Relaxed structures: Ba4Ru3O10

In Ba4Ru3O10, one Ru atom in 6 (site 1 of 2) was replaced by Fe, In or Bi. All runs used one cell of 34 atoms, in which the atoms and the lattice relaxed.

Fe substituting for Ru (site 1 of 2) in Ba4Ru3O10 (Cmce), 1 in 6, spin-polarized, relaxed in PBEsol (doubtful):
{"group": "C2/m", "cell": {"a": 13.218, "b": 5.682, "c": 12.862, "beta": 90.26}, "sites": [["Ba", "4i", 0.0373, 0, 0.3606], ["Ba", "4i", 0.0383, 0.5, 0.137], ["Ba", "4i", 0.2391, 0.5, 0.3942], ["Ba", "4i", 0.2398, 0, 0.1015], ["Fe", "2a", 0, 0, 0], ["O", "4i", 0.0331, 0, 0.1462], ["O", "4i", 0.0352, 0.5, 0.3453], ["O", "4i", 0.229, 0, 0.3599], ["O", "4i", 0.2314, 0.5, 0.1275], ["O", "8j", 0.101, 0.2247, 0.9663], ["O", "8j", 0.1098, 0.2692, 0.5351], ["O", "8j", 0.13, 0.2495, 0.7511], ["Ru", "2d", 0, 0.5, 0.5], ["Ru", "4i", 0.1233, 0, 0.8514], ["Ru", "4i", 0.1248, 0.5, 0.6516]]}

In substituting for Ru (site 1 of 2) in Ba4Ru3O10 (Cmce), 1 in 6, spin-polarized, relaxed in r2SCAN:
{"group": "C2/m", "cell": {"a": 13.24, "b": 5.837, "c": 13.377, "beta": 90.69}, "sites": [["Ba", "4i", 0.0251, 0.5, 0.1484], ["Ba", "4i", 0.0312, 0, 0.3636], ["Ba", "4i", 0.2367, 0, 0.116], ["Ba", "4i", 0.2378, 0.5, 0.3927], ["In", "2a", 0, 0, 0], ["O", "4i", 0.0289, 0, 0.1587], ["O", "4i", 0.03, 0.5, 0.3508], ["O", "4i", 0.2254, 0.5, 0.1579], ["O", "4i", 0.2304, 0, 0.3554], ["O", "8j", 0.1117, 0.269, 0.5333], ["O", "8j", 0.1181, 0.2316, 0.9537], ["O", "8j", 0.1242, 0.2485, 0.7448], ["Ru", "2d", 0, 0.5, 0.5], ["Ru", "4i", 0.1272, 0.5, 0.644], ["Ru", "4i", 0.1332, 0, 0.8424]]}

In substituting for Ru (site 1 of 2) in Ba4Ru3O10 (Cmce), 1 in 6, spin-polarized, relaxed in PBEsol (doubtful):
{"group": "C2/m", "cell": {"a": 13.256, "b": 5.729, "c": 13.178, "beta": 90.72}, "sites": [["Ba", "4i", 0.0296, 0.5, 0.1478], ["Ba", "4i", 0.0369, 0, 0.3644], ["Ba", "4i", 0.2361, 0, 0.1107], ["Ba", "4i", 0.2381, 0.5, 0.396], ["In", "2a", 0, 0, 0], ["O", "4i", 0.0296, 0, 0.1621], ["O", "4i", 0.0334, 0.5, 0.3495], ["O", "4i", 0.2236, 0.5, 0.1491], ["O", "4i", 0.2285, 0, 0.3646], ["O", "8j", 0.1098, 0.271, 0.5337], ["O", "8j", 0.1171, 0.2343, 0.9523], ["O", "8j", 0.1315, 0.2485, 0.7436], ["Ru", "2d", 0, 0.5, 0.5], ["Ru", "4i", 0.126, 0.5, 0.6467], ["Ru", "4i", 0.1327, 0, 0.8399]]}

Bi substituting for Ru (site 1 of 2) in Ba4Ru3O10 (Cmce), 1 in 6, spin-polarized, relaxed in r2SCAN:
{"group": "C2/m", "cell": {"a": 13.22, "b": 5.834, "c": 13.88, "beta": 91.17}, "sites": [["Ba", "4i", 0.0204, 0.5, 0.1641], ["Ba", "4i", 0.0303, 0, 0.3689], ["Ba", "4i", 0.2362, 0, 0.1359], ["Ba", "4i", 0.2374, 0.5, 0.3952], ["Bi", "2a", 0, 0, 0], ["O", "4i", 0.0275, 0, 0.1681], ["O", "4i", 0.0299, 0.5, 0.3565], ["O", "4i", 0.2226, 0.5, 0.1728], ["O", "4i", 0.2293, 0, 0.3583], ["O", "8j", 0.1121, 0.2688, 0.5322], ["O", "8j", 0.1241, 0.2504, 0.7372], ["O", "8j", 0.1246, 0.2337, 0.9364], ["Ru", "2d", 0, 0.5, 0.5], ["Ru", "4i", 0.1276, 0.5, 0.6392], ["Ru", "4i", 0.1349, 0, 0.8332]]}

Bi substituting for Ru (site 1 of 2) in Ba4Ru3O10 (Cmce), 1 in 6, spin-polarized, relaxed in PBEsol (doubtful):
{"group": "C2/m", "cell": {"a": 13.091, "b": 5.712, "c": 14.054, "beta": 90.01}, "sites": [["Ba", "4i", 0.0282, 0.5, 0.1685], ["Ba", "4i", 0.0359, 0, 0.3714], ["Ba", "4i", 0.2394, 0.5, 0.3931], ["Ba", "4i", 0.2402, 0, 0.1526], ["Bi", "2a", 0, 0, 0], ["O", "4i", 0.0347, 0, 0.1669], ["O", "4i", 0.0364, 0.5, 0.3602], ["O", "4i", 0.225, 0.5, 0.1824], ["O", "4i", 0.2278, 0, 0.356], ["O", "8j", 0.1117, 0.2715, 0.5311], ["O", "8j", 0.119, 0.2487, 0.7313], ["O", "8j", 0.1192, 0.2352, 0.9259], ["Ru", "2d", 0, 0.5, 0.5], ["Ru", "4i", 0.1233, 0.5, 0.6388], ["Ru", "4i", 0.1269, 0, 0.8256]]}
